Orthorhombic MoIrSi from first principles

MoIrSi was modelled from MoIrAl (Ima2; itself made from Al2Cu by substitution) by replacing Al by Si.

We optimised the atoms and lattice with plane-wave r2SCAN, keeping the symmetry. For comparison we relaxed it with the hybrid HSE06.

Computing times, on virtual CPUs of a shared AMD EPYC server
Method | k-points | One run
r2SCAN | 11×11×11 | 2.2 min on 1 CPU
r2SCAN+SOC | 11×11×11 | 2.9 min on 2 CPUs
HSE06 | 9×9×9 | 1.9 min on 8 CPUs
HISS | 9×9×9 | 2 min on 8 CPUs
PBEsol+DMFT (w2dynamics) | 10×10×10 | not given
One run is the wall time to compute the 6-atom cell from scratch, at fixed geometry with those k-points, plus any analysis of its bands, orbitals and charges, which differs between methods. DMFT's k-points and times are for primitive cells, which can have fewer atoms, and one run covers its bands and all the iterations of its loop.

A machine-learned potential finds that this structure, once disturbed, distorts and gains at least 8 meV per atom. The plasma energy is the unscreened one, from the bands' slopes on the Fermi surface, which was sampled on a fine grid of its own, and not on the k-mesh. It is not the plasmon's energy, which is shifted by transitions between bands. Among metals that have been measured, Drude fits to optical data mostly come within 10% of such values for simple and noble metals. They are up to about 40% lower for transition metals and their compounds, and lower still for strongly correlated ones. The mean over directions is a root mean square. Spin-orbit coupling can matter with Ir: in tests on metals with 5d elements, it lowered the plasma energy by 5% typically and 17% at most. The product ρλ of resistivity and mean free path follows from the Fermi surface alone, which was sampled on a fine grid of its own, and not on the k-mesh. It assumes one mean free path λ for all electrons, and gives neither ρ nor λ by itself. The smaller it is, the less resistivity a thin film's or wire's surfaces add. As a guide to real films it is rough: among metals that have been measured, fits to resistivity against thickness match it for some, and are larger for most, at times tenfold. The mean over directions is a harmonic one. Spin-orbit coupling can matter with Ir: in tests on W and Pt, it raised ρλ by 10 to 25%. HSE06 tends to make a metal's bands too wide and its moments too large, so a GGA is often nearer to measurement.

data_MoIrSi
_symmetry_space_group_name_H-M 'Imma'
_symmetry_Int_Tables_number 74
_cell_length_a 4.58
_cell_length_b 5.123
_cell_length_c 7.2
_cell_angle_alpha 90
_cell_angle_beta 90
_cell_angle_gamma 90
loop_
_atom_site_label
_atom_site_fract_x
_atom_site_fract_y
_atom_site_fract_z
Si1 0 0.25 0.6707
Mo1 0 0 0
Ir1 0 0.25 0.3416

Method | Formation energy (eV/atom) | Volume per atom (Å³) | Drude plasma energy (mean over directions), in eV | Resistivity times mean free path, ρλ (mean over directions), in 10⁻¹⁶ Ω m²
r2SCAN | −0.301 | 14.08 | 4.38 | 12.1
HSE06 | −0.356 | 13.92 | n/a | n/a

It has no band gap in r2SCAN, and the states at the Fermi level are mainly Mo d and Ir d. It has none in HSE06 or HISS either. Dynamical mean-field theory (PBEsol+DMFT in w2dynamics; U = 3.2 eV and J = 0.53 eV on Mo d) describes the paramagnet at 600 K. Such results depend on U and J. The paramagnet is a Fermi liquid. It has a mass enhancement of 1.1 and no large unscreened d moment.

At 0 K, PBEsol in a DFT program finds almost no stiffness against one strain.